Relaxed structures: Sc4PdNi2Cu

One point defect at a time was put into Sc4PdNi2Cu: Cu-on-Sc antisite (next to 3 Cu, 4 Ni and 1 Pd); Pd vacancy. The perfect cell has 32 atoms. Its lattice was held, and the atoms relaxed.

Sc4PdNi2Cu (R-3m), relaxed in PBEsol:
{"group": "R-3m", "cell": {"a": 4.499, "c": 22.063}, "sites": [["Cu", "3b", 0, 0, 0.5], ["Ni", "6c", 0, 0, 0.2508], ["Pd", "3a", 0, 0, 0], ["Sc", "6c", 0, 0, 0.1263], ["Sc", "6c", 0, 0, 0.3764]]}

Sc4PdNi2Cu (R-3m), relaxed in r2SCAN+SOC:
{"group": "R-3m", "cell": {"a": 4.536, "c": 22.235}, "sites": [["Cu", "3b", 0, 0, 0.5], ["Ni", "6c", 0, 0, 0.2509], ["Pd", "3a", 0, 0, 0], ["Sc", "6c", 0, 0, 0.1264], ["Sc", "6c", 0, 0, 0.3764]]}

A neutral Cu-on-Sc antisite (next to 3 Cu, 4 Ni and 1 Pd) in Sc4PdNi2Cu (R-3m), 32-atom cell, relaxed in r2SCAN:
{"group": "R3m", "cell": {"a": 9.072, "c": 22.239}, "sites": [["Cu", "3a", 0, 0, 0.4997], ["Cu", "3a", 0, 0, 0.872], ["Cu", "9b", 0.0072, 0.5036, 0.5], ["Ni", "3a", 0, 0, 0.2526], ["Ni", "3a", 0, 0, 0.7486], ["Ni", "9b", 0.0089, 0.5045, 0.2507], ["Ni", "9b", 0.1673, 0.3346, 0.0823], ["Pd", "3a", 0, 0, 0.0011], ["Pd", "9b", 0.0051, 0.5026, 0.0004], ["Sc", "3a", 0, 0, 0.1274], ["Sc", "3a", 0, 0, 0.3765], ["Sc", "3a", 0, 0, 0.6243], ["Sc", "9b", 0.0004, 0.5002, 0.376], ["Sc", "9b", 0.0129, 0.5064, 0.6207], ["Sc", "9b", 0.1667, 0.3334, 0.2074], ["Sc", "9b", 0.1713, 0.3426, 0.4619]]}

A neutral Cu-on-Sc antisite (next to 3 Cu, 4 Ni and 1 Pd) in Sc4PdNi2Cu (R-3m), 32-atom cell, relaxed in PBEsol:
{"group": "R3m", "cell": {"a": 8.999, "c": 22.063}, "sites": [["Cu", "3a", 0, 0, 0.1275], ["Cu", "3a", 0, 0, 0.4999], ["Cu", "9b", 0.1705, 0.341, 0.8334], ["Ni", "3a", 0, 0, 0.2513], ["Ni", "3a", 0, 0, 0.747], ["Ni", "9b", 0.0009, 0.5005, 0.2513], ["Ni", "9b", 0.1712, 0.3424, 0.0827], ["Pd", "3a", 0, 0, 0.999], ["Pd", "9b", 0.1691, 0.3383, 0.3331], ["Sc", "3a", 0, 0, 0.3755], ["Sc", "3a", 0, 0, 0.6234], ["Sc", "3a", 0, 0, 0.8726], ["Sc", "9b", 0.0088, 0.5044, 0.8716], ["Sc", "9b", 0.1668, 0.3335, 0.4593], ["Sc", "9b", 0.1668, 0.3336, 0.9574], ["Sc", "9b", 0.1729, 0.3457, 0.7125]]}

A neutral Cu-on-Sc antisite (next to 3 Cu, 4 Ni and 1 Pd) in Sc4PdNi2Cu (R-3m), 32-atom cell, relaxed in r2SCAN+SOC:
{"group": "R3m", "cell": {"a": 9.072, "c": 22.235}, "sites": [["Cu", "3a", 0, 0, 0.372], ["Cu", "3a", 0, 0, 0.9997], ["Cu", "9b", 0.0072, 0.5036, 0], ["Ni", "3a", 0, 0, 0.2486], ["Ni", "3a", 0, 0, 0.7527], ["Ni", "9b", 0.0091, 0.5045, 0.7507], ["Ni", "9b", 0.1673, 0.3346, 0.5822], ["Pd", "3a", 0, 0, 0.5011], ["Pd", "9b", 0.0051, 0.5026, 0.5004], ["Sc", "3a", 0, 0, 0.1244], ["Sc", "3a", 0, 0, 0.6274], ["Sc", "3a", 0, 0, 0.8765], ["Sc", "9b", 0, 0.5, 0.374], ["Sc", "9b", 0.0004, 0.5002, 0.876], ["Sc", "9b", 0.0129, 0.5064, 0.1207], ["Sc", "9b", 0.1713, 0.3426, 0.9619]]}

A neutral Pd vacancy in Sc4PdNi2Cu (R-3m), 32-atom cell, relaxed in r2SCAN:
{"group": "R-3m", "cell": {"a": 9.072, "c": 22.239}, "sites": [["Cu", "3b", 0, 0, 0.5], ["Cu", "9d", 0, 0.5, 0.5], ["Ni", "6c", 0, 0, 0.2505], ["Ni", "18h", 0.0057, 0.5028, 0.2491], ["Pd", "9e", 0, 0.5, 0], ["Sc", "6c", 0, 0, 0.1234], ["Sc", "6c", 0, 0, 0.3751], ["Sc", "18h", 0.0028, 0.5014, 0.8742], ["Sc", "18h", 0.0093, 0.5046, 0.6248]]}

A neutral Pd vacancy in Sc4PdNi2Cu (R-3m), 32-atom cell, relaxed in PBEsol:
{"group": "R-3m", "cell": {"a": 8.999, "c": 22.063}, "sites": [["Cu", "3b", 0, 0, 0.5], ["Cu", "9d", 0, 0.5, 0.5], ["Ni", "6c", 0, 0, 0.2507], ["Ni", "18h", 0.0058, 0.5029, 0.2492], ["Pd", "9e", 0, 0.5, 0], ["Sc", "6c", 0, 0, 0.1233], ["Sc", "6c", 0, 0, 0.3751], ["Sc", "18h", 0.0028, 0.5014, 0.8742], ["Sc", "18h", 0.0092, 0.5046, 0.6249]]}

A neutral Pd vacancy in Sc4PdNi2Cu (R-3m), 32-atom cell, relaxed in r2SCAN+SOC:
{"group": "R-3m", "cell": {"a": 9.072, "c": 22.235}, "sites": [["Cu", "3b", 0, 0, 0.5], ["Cu", "9d", 0, 0.5, 0.5], ["Ni", "6c", 0, 0, 0.2506], ["Ni", "18h", 0.0058, 0.5029, 0.2492], ["Pd", "9e", 0, 0.5, 0], ["Sc", "6c", 0, 0, 0.1234], ["Sc", "6c", 0, 0, 0.3751], ["Sc", "18h", 0.0029, 0.5014, 0.8742], ["Sc", "18h", 0.0093, 0.5047, 0.6248]]}
